Relaxed structures: TaNbRu6

One point defect at a time was put into TaNbRu6: Nb vacancy; Ru vacancy (next to 4 Nb and 8 Ru). The perfect cell has 32 atoms. Its lattice was held, and the atoms relaxed.

A neutral Nb vacancy in TaNbRu6 (P4/mmm), 32-atom cell, relaxed in PBEsol (VASP):
{"group": "I4/mmm", "cell": {"a": 7.718, "c": 15.357}, "sites": [["Nb", "2b", 0, 0, 0.5], ["Nb", "4c", 0, 0.5, 0], ["Ru", "8f", 0.25, 0.25, 0.25], ["Ru", "8h", 0.2395, 0.2395, 0], ["Ru", "16n", 0, 0.2429, 0.122], ["Ru", "16n", 0, 0.2489, 0.3756], ["Ta", "4d", 0, 0.5, 0.25], ["Ta", "4e", 0, 0, 0.2529]]}
